Computed properties of SnHg4S2Te3 (I4mm)

SnHg4S2Te3 was derived from SnGe4S2Te3 (I4mm; itself made from GeTe by substitution) by replacing Ge by Hg.

We optimised the atoms and lattice with plane-wave r2SCAN in VASP, keeping the symmetry. For comparison we relaxed it with PBEsol (VASP) and the machine-learned potential PET-OMAD-S.

Computing times, on virtual CPUs of a shared AMD EPYC server
Method | k-points | One run
r2SCAN (VASP) | 8×8×8 | 3.5 min on 8 CPUs
PBEsol (VASP) | 8×8×8 | 5.7 min on 2 CPUs
PET-OMAD-S | n/a | under 1 s on 1 CPU
One run is the wall time to compute the 10-atom cell from scratch, at fixed geometry with those k-points, plus any analysis of its bands, orbitals and charges, which differs between methods.

A machine-learned potential finds that this structure, once disturbed, distorts and gains at least 48 meV per atom. The formation energy's elemental references include the S8 molecule. The density of states is a broadened average over interpolated bands, and can be 20% or more from the value at the Fermi level itself.

data_SnHg4S2Te3
_symmetry_space_group_name_H-M 'I4mm'
_symmetry_Int_Tables_number 107
_cell_length_a 4.256
_cell_length_b 4.256
_cell_length_c 29.521
_cell_angle_alpha 90
_cell_angle_beta 90
_cell_angle_gamma 90
loop_
_atom_site_label
_atom_site_fract_x
_atom_site_fract_y
_atom_site_fract_z
S1 0 0 0.7028
S2 0 0 0.2905
Hg1 0 0 0.9979
Hg2 0 0 0.207
Hg3 0 0 0.7922
Hg4 0 0 0.3906
Sn1 0 0 0.615
Te1 0 0 0.1106
Te2 0 0 0.8894
Te3 0 0 0.504

At 0 K, PET-OMAD-S finds it unstable, with imaginary vibration at the zone centre (down to 60i cm⁻¹).

Method | Formation energy (eV/atom) | Volume per atom (Å³) | Density of states at E_F (states/eV per atom)
r2SCAN | −0.088 | 26.74 | 0.35
PBEsol | −0.087 | 25.57 | 0.38
PET-OMAD-S | −0.098 | 25.42 | n/a

It has no band gap in r2SCAN.